Crystal record: Al7P3Sb4 (Imm2)

This crystal was built from In7P3Sb4 (Imm2; itself made from InSb by substitution) by replacing In by Al.

The geometry is from PBE (VASP, 450 eV cutoff) under symmetry constraints. Single-point runs followed with r2SCAN (VASP). Values from the machine-learned potential PET-OMat-S follow a separate relaxation.

Computing times, on virtual CPUs of a shared server
Method | k-points | One run
PBE (VASP) | 6×6×6 | 2.9 min on 2 CPUs
r2SCAN (VASP) | 6×6×6 | 10 min on 4 CPUs
PET-OMat-S | n/a | under 1 s on 1 CPU
One run is the wall time to compute the 14-atom cell from scratch, at fixed geometry with those k-points, plus any analysis of its bands, orbitals and charges, which differs between methods.

The formation energy's elemental references include orthorhombic P.

Orthorhombic, Imm2 (No. 44), with a = 4.187 Å, b = 4.187 Å, c = 41.302 Å
P 2b (1/2, 0, 0.1736), 2b (1/2, 0, 0.0330), 2b (1/2, 0, 0.4718)
Al 2a (0, 0, 0.0024), 2a (0, 0, 0.4408), 2a (0, 0, 0.8622), 2a (0, 0, 0.2834), 2a (0, 0, 0.7048), 2a (0, 0, 0.1425), 2a (0, 0, 0.5640)
Sb 2b (0, 1/2, 0.4014), 2b (1/2, 0, 0.3228), 2b (0, 1/2, 0.2441), 2b (0, 1/2, 0.1033)

Band gap (eV): PBE gives 0.73, r2SCAN gives 1.02
Formation energy (eV/atom): PBE gives −0.297, PET-OMat-S gives −0.292
Volume per atom (Å³): PBE gives 25.86, PET-OMat-S gives 25.84
Bulk modulus (GPa): PET-OMat-S gives 60
Harmonic-mean electron mass (m_e): PBE gives 0.220
Harmonic-mean hole mass (m_e): PBE gives 0.25

In PBE the gap is direct; the valence edge is mainly Sb p.

At 0 K, PET-OMat-S finds no imaginary vibration in a supercell of 56 atoms.